Relaxed structures: AlB2N3

In AlB2N3, every Al atom was replaced by Sc, In or Sb. Each began in the structure of AlB2N3, and the atoms and the lattice relaxed within its symmetry.

SbB2N3 (R32), held on the lattice of AlB2N3, relaxed in rVV10:
{"group": "R32", "cell": {"a": 4.717, "c": 19.563}, "sites": [["B", "3a", 0, 0, 0], ["B", "9e", 0, 0.328, 0.5], ["N", "9d", 0, 0.2951, 0], ["N", "9e", 0, 0.6731, 0.5], ["Sb", "6c", 0, 0, 0.2811]]}
